Relaxed structures: LiTiPdGa

In LiTiPdGa, every Ti atom was replaced by Zr or Hf. Each began in the structure of LiTiPdGa, and the atoms and the lattice relaxed within its symmetry.

LiTiPdGa (F-43m), relaxed in LDA (GPAW):
{"group": "F-43m", "cell": {"a": 5.999}, "sites": [["Ga", "4d", 0.25, 0.25, 0.75], ["Li", "4a", 0, 0, 0], ["Pd", "4b", 0, 0, 0.5], ["Ti", "4c", 0.25, 0.25, 0.25]]}

LiTiPdGa (F-43m), relaxed in SOGGA (VASP):
{"group": "F-43m", "cell": {"a": 6.042}, "sites": [["Ga", "4d", 0.25, 0.25, 0.75], ["Li", "4a", 0, 0, 0], ["Pd", "4b", 0, 0, 0.5], ["Ti", "4c", 0.25, 0.25, 0.25]]}

LiTiPdGa (F-43m), relaxed in TPSS (VASP):
{"group": "F-43m", "cell": {"a": 6.091}, "sites": [["Ga", "4d", 0.25, 0.25, 0.75], ["Li", "4a", 0, 0, 0], ["Pd", "4b", 0, 0, 0.5], ["Ti", "4c", 0.25, 0.25, 0.25]]}

LiTiPdGa (F-43m), relaxed in WC (SIESTA):
{"group": "F-43m", "cell": {"a": 6.078}, "sites": [["Ga", "4d", 0.25, 0.25, 0.75], ["Li", "4a", 0, 0, 0], ["Pd", "4b", 0, 0, 0.5], ["Ti", "4c", 0.25, 0.25, 0.25]]}

LiZrPdGa (F-43m), relaxed in LDA (GPAW):
{"group": "F-43m", "cell": {"a": 6.202}, "sites": [["Ga", "4d", 0.25, 0.25, 0.75], ["Li", "4a", 0, 0, 0], ["Pd", "4b", 0, 0, 0.5], ["Zr", "4c", 0.25, 0.25, 0.25]]}

LiZrPdGa (F-43m), relaxed in SOGGA (VASP):
{"group": "F-43m", "cell": {"a": 6.242}, "sites": [["Ga", "4d", 0.25, 0.25, 0.75], ["Li", "4a", 0, 0, 0], ["Pd", "4b", 0, 0, 0.5], ["Zr", "4c", 0.25, 0.25, 0.25]]}

LiZrPdGa (F-43m), relaxed in TPSS (VASP):
{"group": "F-43m", "cell": {"a": 6.297}, "sites": [["Ga", "4d", 0.25, 0.25, 0.75], ["Li", "4a", 0, 0, 0], ["Pd", "4b", 0, 0, 0.5], ["Zr", "4c", 0.25, 0.25, 0.25]]}

LiHfPdGa (F-43m), relaxed in PBEsol (Quantum ESPRESSO):
{"group": "F-43m", "cell": {"a": 6.236}, "sites": [["Ga", "4d", 0.25, 0.25, 0.75], ["Hf", "4c", 0.25, 0.25, 0.25], ["Li", "4a", 0, 0, 0], ["Pd", "4b", 0, 0, 0.5]]}

LiHfPdGa (F-43m), relaxed in LDA (GPAW):
{"group": "F-43m", "cell": {"a": 6.171}, "sites": [["Ga", "4d", 0.25, 0.25, 0.75], ["Hf", "4c", 0.25, 0.25, 0.25], ["Li", "4a", 0, 0, 0], ["Pd", "4b", 0, 0, 0.5]]}

LiHfPdGa (F-43m), relaxed in SOGGA (VASP):
{"group": "F-43m", "cell": {"a": 6.205}, "sites": [["Ga", "4d", 0.25, 0.25, 0.75], ["Hf", "4c", 0.25, 0.25, 0.25], ["Li", "4a", 0, 0, 0], ["Pd", "4b", 0, 0, 0.5]]}

LiHfPdGa (F-43m), relaxed in TPSS (VASP):
{"group": "F-43m", "cell": {"a": 6.255}, "sites": [["Ga", "4d", 0.25, 0.25, 0.75], ["Hf", "4c", 0.25, 0.25, 0.25], ["Li", "4a", 0, 0, 0], ["Pd", "4b", 0, 0, 0.5]]}

LiHfPdGa (F-43m), relaxed in WC (SIESTA):
{"group": "F-43m", "cell": {"a": 6.244}, "sites": [["Ga", "4d", 0.25, 0.25, 0.75], ["Hf", "4c", 0.25, 0.25, 0.25], ["Li", "4a", 0, 0, 0], ["Pd", "4b", 0, 0, 0.5]]}

LiHfPdGa (F-43m), held on the lattice of LiTiPdGa, relaxed in r2SCAN (VASP):
{"group": "F-43m", "cell": {"a": 6.096}, "sites": [["Ga", "4d", 0.25, 0.25, 0.75], ["Hf", "4c", 0.25, 0.25, 0.25], ["Li", "4a", 0, 0, 0], ["Pd", "4b", 0, 0, 0.5]]}

LiHfPdGa (F-43m), held on the lattice of LiTiPdGa, relaxed in PBEsol (Quantum ESPRESSO):
{"group": "F-43m", "cell": {"a": 6.055}, "sites": [["Ga", "4d", 0.25, 0.25, 0.75], ["Hf", "4c", 0.25, 0.25, 0.25], ["Li", "4a", 0, 0, 0], ["Pd", "4b", 0, 0, 0.5]]}

LiHfPdGa (F-43m), held on the lattice of LiTiPdGa, relaxed in LDA (GPAW):
{"group": "F-43m", "cell": {"a": 6.0}, "sites": [["Ga", "4d", 0.25, 0.25, 0.75], ["Hf", "4c", 0.25, 0.25, 0.25], ["Li", "4a", 0, 0, 0], ["Pd", "4b", 0, 0, 0.5]]}

LiHfPdGa (F-43m), held on the lattice of LiTiPdGa, relaxed in SOGGA (VASP):
{"group": "F-43m", "cell": {"a": 6.042}, "sites": [["Ga", "4d", 0.25, 0.25, 0.75], ["Hf", "4c", 0.25, 0.25, 0.25], ["Li", "4a", 0, 0, 0], ["Pd", "4b", 0, 0, 0.5]]}

LiHfPdGa (F-43m), held on the lattice of LiTiPdGa, relaxed in TPSS (VASP):
{"group": "F-43m", "cell": {"a": 6.091}, "sites": [["Ga", "4d", 0.25, 0.25, 0.75], ["Hf", "4c", 0.25, 0.25, 0.25], ["Li", "4a", 0, 0, 0], ["Pd", "4b", 0, 0, 0.5]]}

LiHfPdGa (F-43m), held on the lattice of LiTiPdGa, relaxed in WC (SIESTA):
{"group": "F-43m", "cell": {"a": 6.078}, "sites": [["Ga", "4d", 0.25, 0.25, 0.75], ["Hf", "4c", 0.25, 0.25, 0.25], ["Li", "4a", 0, 0, 0], ["Pd", "4b", 0, 0, 0.5]]}
